Relaxed structures: Sn3CGe2

One point defect at a time was put into Sn3CGe2: Ge-on-C antisite; Sn vacancy (next to 1 C); Ge interstitial. The perfect cell has 24 atoms. Its lattice was held, and the atoms relaxed.

A neutral Ge-on-C antisite in Sn3CGe2 (P3m1), 24-atom cell, relaxed in PBEsol:
{"group": "P3m1", "cell": {"a": 8.124, "c": 10.139}, "sites": [["C", "3d", 0.3414, 0.1707, 0.2509], ["Ge", "1a", 0, 0, 0.5545], ["Ge", "1b", "1/3", "2/3", 0.2541], ["Ge", "1c", "2/3", "1/3", 0.937], ["Ge", "3d", 0.1611, 0.3222, 0.9204], ["Ge", "3d", 0.5044, 0.0088, 0.5728], ["Sn", "1a", 0, 0, 0.2975], ["Sn", "1b", "1/3", "2/3", 0.9999], ["Sn", "1c", "2/3", "1/3", 0.6857], ["Sn", "3d", 0.1636, 0.3271, 0.6635], ["Sn", "3d", 0.3328, 0.1664, 0.0353], ["Sn", "3d", 0.5184, 0.0368, 0.3142]]}

A neutral Ge interstitial in Sn3CGe2 (P3m1), 24-atom cell, relaxed in PBEsol:
25
Lattice="4.0618 -7.0352 0 -8.1235 0 0 0 0 -10.1387" pbc="T T T"
Ge -4.033 -2.316 -9.353
Ge -2.023 -5.846 -9.308
Ge 2.096 -5.818 -9.344
Ge 0.06 -2.292 -9.344
Sn -4.793 -2.755 -6.881
Sn 1.855 -6.154 -6.746
Sn -2.009 -5.837 -6.701
Sn -0.351 -2.333 -6.746
Ge -2.724 -1.56 -5.899
Ge 0.037 -4.656 -5.659
Ge -4.192 -5.015 -5.552
Ge -6.45 -1.104 -5.552
Ge -0.293 -0.156 -4.012
Sn -2.471 -1.414 -3.268
Sn 0.101 -4.619 -2.995
Sn -3.873 -4.444 -2.92
Sn -5.796 -1.113 -2.92
C -6.014 -3.46 -2.456
C 0.104 -6.986 -2.419
C -3.424 -6.655 -2.376
C -1.947 -3.434 -2.419
Sn -4.011 -6.993 -0.328
Sn -6.042 -3.476 -0.278
Sn 0.05 -6.97 -0.225
Sn -1.96 -3.488 -0.225
